Relaxed structures: Pd8AuSn6

One point defect at a time was put into Pd8AuSn6: Pd vacancy (8-fold site); Sn vacancy; Pd interstitial. The perfect cell has 30 atoms. Its lattice was held, and the atoms relaxed.

Pd8AuSn6 (R-3), relaxed in r2SCAN:
{"group": "R-3", "cell": {"a": 7.815, "c": 16.434}, "sites": [["Au", "3a", 0, 0, 0], ["Pd", "6c", 0, 0, 0.3244], ["Pd", "18f", 0.0032, 0.6548, 0.7309], ["Sn", "18f", 0.0087, 0.6867, 0.2295]]}

A neutral Pd vacancy (8-fold site) in Pd8AuSn6 (R-3), 30-atom cell, relaxed in r2SCAN:
29
Lattice="-3.9075 -6.7679 0 7.8149 0 0 -3.9075 -2.256 10.956" pbc="T T T"
Pd -0.079 -4.575 0.115
Pd 2.683 -4.52 0.908
Pd -1.299 -2.145 1.006
Pd -1.41 -6.84 1.281
Sn 1.201 -6.684 1.643
Sn -2.524 -4.414 1.657
Sn 1.285 -2.421 1.724
Sn 2.745 -4.548 3.69
Sn -1.367 -2.141 3.766
Sn -1.416 -6.96 4.031
Pd 1.285 -6.673 4.362
Pd -2.531 -4.486 4.382
Pd 1.187 -2.515 4.473
Pd -3.78 -6.778 5.584
Pd 3.892 -2.143 5.581
Au -0.163 -4.792 5.761
Pd 2.489 -4.481 6.466
Pd -1.17 -2.359 6.575
Sn 1.334 -6.918 7.098
Sn -2.729 -4.552 7.123
Sn 1.52 -1.943 7.101
Sn -1.256 -6.595 9.098
Sn 2.485 -4.517 9.186
Sn -1.177 -2.314 9.342
Pd 1.297 -6.794 9.823
Pd 1.446 -2.124 9.832
Pd -2.705 -4.548 9.883
Pd 0.01 -4.401 10.876
Au -3.828 -2.255 10.925

A neutral Pd vacancy (8-fold site) in Pd8AuSn6 (R-3), 30-atom cell, relaxed in PBEsol:
29
Lattice="-3.8804 -6.7211 0 7.7609 0 0 -3.8804 -2.2404 10.8921" pbc="T T T"
Pd -0.067 -4.536 0.117
Pd 2.669 -4.48 0.904
Pd -1.294 -2.132 0.989
Pd -1.395 -6.804 1.242
Sn 1.194 -6.635 1.635
Sn -2.495 -4.398 1.652
Sn 1.268 -2.4 1.725
Sn 2.73 -4.519 3.674
Sn -1.363 -2.126 3.746
Sn -1.41 -6.916 4.007
Pd 1.27 -6.626 4.343
Pd -2.51 -4.458 4.366
Pd 1.169 -2.511 4.466
Pd -3.783 -6.728 5.533
Pd 3.876 -2.15 5.531
Au -0.162 -4.761 5.733
Pd 2.465 -4.446 6.42
Pd -1.157 -2.347 6.521
Sn 1.319 -6.877 7.057
Sn -2.713 -4.526 7.085
Sn 1.519 -1.905 7.059
Sn -1.229 -6.53 9.053
Sn 2.458 -4.474 9.128
Sn -1.167 -2.308 9.277
Pd 1.306 -6.753 9.78
Pd -2.696 -4.511 9.845
Pd 1.436 -2.092 9.782
Pd 0.014 -4.38 10.8
Au -7.69 -8.954 10.866

A neutral Sn vacancy in Pd8AuSn6 (R-3), 30-atom cell, relaxed in r2SCAN:
29
Lattice="-3.9075 -6.7679 0 7.8149 0 0 -3.9075 -2.256 10.956" pbc="T T T"
Pd 0.008 -4.508 0.218
Pd 3.894 -2.261 0.217
Pd -1.538 -6.76 0.961
Pd -1.193 -2.07 1.004
Pd 2.722 -4.716 1.059
Sn 1.026 -6.773 1.671
Sn -2.468 -4.336 1.723
Sn 1.442 -2.433 1.701
Sn -1.456 -6.773 3.744
Sn -1.223 -2.089 3.704
Sn 2.721 -4.658 3.764
Pd 1.159 -6.799 4.44
Pd 1.402 -2.367 4.415
Pd -2.522 -4.366 4.469
Pd -3.886 -6.767 5.246
Au 0.042 -4.523 5.506
Pd 3.876 -2.254 5.789
Pd -1.184 -2.242 6.399
Pd -1.377 -6.638 6.543
Pd 2.591 -4.662 6.527
Sn 1.367 -2.227 7.199
Sn 1.286 -6.974 7.266
Sn -2.643 -4.309 7.275
Sn 2.553 -4.504 9.22
Sn -1.35 -6.754 9.253
Pd 1.304 -6.706 9.936
Pd -2.61 -4.548 9.935
Pd 1.153 -2.256 9.87
Au 3.908 -2.244 10.559

A neutral Sn vacancy in Pd8AuSn6 (R-3), 30-atom cell, relaxed in PBEsol:
29
Lattice="-3.8804 -6.7211 0 7.7609 0 0 -3.8804 -2.2404 10.8921" pbc="T T T"
Pd 0.022 -4.454 0.181
Pd 3.881 -2.266 0.177
Pd -1.496 -6.713 0.864
Pd -1.19 -2.069 1.009
Pd 2.698 -4.663 1.068
Sn 1.035 -6.723 1.66
Sn -2.447 -4.333 1.711
Sn 1.436 -2.388 1.69
Sn -1.442 -6.724 3.704
Sn -1.216 -2.079 3.689
Sn 2.697 -4.621 3.762
Pd 1.15 -6.757 4.429
Pd 1.39 -2.336 4.402
Pd -2.502 -4.349 4.455
Pd -3.866 -6.717 5.251
Au 0.046 -4.489 5.462
Pd 3.852 -2.249 5.725
Pd -1.179 -2.236 6.356
Pd -1.355 -6.596 6.494
Pd 2.562 -4.622 6.505
Sn 1.28 -6.931 7.225
Sn -2.627 -4.293 7.232
Sn 1.355 -2.204 7.162
Sn -1.349 -6.693 9.215
Sn 2.522 -4.483 9.191
Pd 1.112 -2.238 9.818
Pd 1.312 -6.703 9.886
Pd -2.58 -4.473 9.884
Au 3.84 -2.226 10.534

A neutral Pd interstitial in Pd8AuSn6 (R-3), 30-atom cell, relaxed in r2SCAN:
{"group": "R-3", "cell": {"a": 7.815, "c": 32.868}, "sites": [["Au", "6c", 0, 0, 0.2564], ["Pd", "3a", 0, 0, 0], ["Pd", "6c", 0, 0, 0.0932], ["Pd", "6c", 0, 0, 0.4124], ["Pd", "18f", 0.0123, 0.319, 0.2177], ["Pd", "18f", 0.0145, 0.6985, 0.9499], ["Sn", "18f", 0.0092, 0.6983, 0.3658], ["Sn", "18f", 0.0098, 0.3607, 0.802]]}

A neutral Pd interstitial in Pd8AuSn6 (R-3), 30-atom cell, relaxed in PBEsol:
{"group": "R-3", "cell": {"a": 7.761, "c": 32.676}, "sites": [["Au", "6c", 0, 0, 0.2558], ["Pd", "3a", 0, 0, 0], ["Pd", "6c", 0, 0, 0.0926], ["Pd", "6c", 0, 0, 0.4129], ["Pd", "18f", 0.0115, 0.3194, 0.218], ["Pd", "18f", 0.0157, 0.6995, 0.9497], ["Sn", "18f", 0.0088, 0.6992, 0.3657], ["Sn", "18f", 0.0095, 0.3597, 0.8019]]}
